Relaxed structures: Ni2CuSn

Hydrostatic pressure was applied to Ni2CuSn. The atoms and the lattice relaxed at each pressure.

Ni2CuSn (F-43m), unstable to distortion according to a learned potential, relaxed in SCAN (GPAW):
{"group": "F-43m", "cell": {"a": 5.907}, "sites": [["Cu", "4d", 0.25, 0.25, 0.75], ["Ni", "4b", 0, 0, 0.5], ["Ni", "4c", 0.25, 0.25, 0.25], ["Sn", "4a", 0, 0, 0]]}

Ni2CuSn (F-43m), at 2 GPa, relaxed in PBE (VASP):
{"group": "F-43m", "cell": {"a": 5.978}, "sites": [["Cu", "4d", 0.25, 0.25, 0.75], ["Ni", "4b", 0, 0, 0.5], ["Ni", "4c", 0.25, 0.25, 0.25], ["Sn", "4a", 0, 0, 0]]}

Ni2CuSn (F-43m), at 2 GPa, relaxed in PBEsol (SIESTA):
{"group": "F-43m", "cell": {"a": 5.91}, "sites": [["Cu", "4d", 0.25, 0.25, 0.75], ["Ni", "4b", 0, 0, 0.5], ["Ni", "4c", 0.25, 0.25, 0.25], ["Sn", "4a", 0, 0, 0]]}

Ni2CuSn (F-43m), at 4 GPa, relaxed in PBE (VASP):
{"group": "F-43m", "cell": {"a": 5.953}, "sites": [["Cu", "4d", 0.25, 0.25, 0.75], ["Ni", "4b", 0, 0, 0.5], ["Ni", "4c", 0.25, 0.25, 0.25], ["Sn", "4a", 0, 0, 0]]}

Ni2CuSn (F-43m), at 4 GPa, relaxed in PBEsol (SIESTA):
{"group": "F-43m", "cell": {"a": 5.889}, "sites": [["Cu", "4d", 0.25, 0.25, 0.75], ["Ni", "4b", 0, 0, 0.5], ["Ni", "4c", 0.25, 0.25, 0.25], ["Sn", "4a", 0, 0, 0]]}

Ni2CuSn (F-43m), at 6 GPa, relaxed in PBE (VASP):
{"group": "F-43m", "cell": {"a": 5.93}, "sites": [["Cu", "4d", 0.25, 0.25, 0.75], ["Ni", "4b", 0, 0, 0.5], ["Ni", "4c", 0.25, 0.25, 0.25], ["Sn", "4a", 0, 0, 0]]}

Ni2CuSn (F-43m), at 6 GPa, relaxed in PBEsol (SIESTA):
{"group": "F-43m", "cell": {"a": 5.871}, "sites": [["Cu", "4d", 0.25, 0.25, 0.75], ["Ni", "4b", 0, 0, 0.5], ["Ni", "4c", 0.25, 0.25, 0.25], ["Sn", "4a", 0, 0, 0]]}

Ni2CuSn (F-43m), at 8 GPa, relaxed in PBE (VASP):
{"group": "F-43m", "cell": {"a": 5.908}, "sites": [["Cu", "4d", 0.25, 0.25, 0.75], ["Ni", "4b", 0, 0, 0.5], ["Ni", "4c", 0.25, 0.25, 0.25], ["Sn", "4a", 0, 0, 0]]}

Ni2CuSn (F-43m), at 8 GPa, relaxed in SCAN (GPAW):
{"group": "F-43m", "cell": {"a": 5.824}, "sites": [["Cu", "4d", 0.25, 0.25, 0.75], ["Ni", "4b", 0, 0, 0.5], ["Ni", "4c", 0.25, 0.25, 0.25], ["Sn", "4a", 0, 0, 0]]}

Ni2CuSn (F-43m), at 8 GPa, relaxed in PBEsol (SIESTA):
{"group": "F-43m", "cell": {"a": 5.853}, "sites": [["Cu", "4d", 0.25, 0.25, 0.75], ["Ni", "4b", 0, 0, 0.5], ["Ni", "4c", 0.25, 0.25, 0.25], ["Sn", "4a", 0, 0, 0]]}
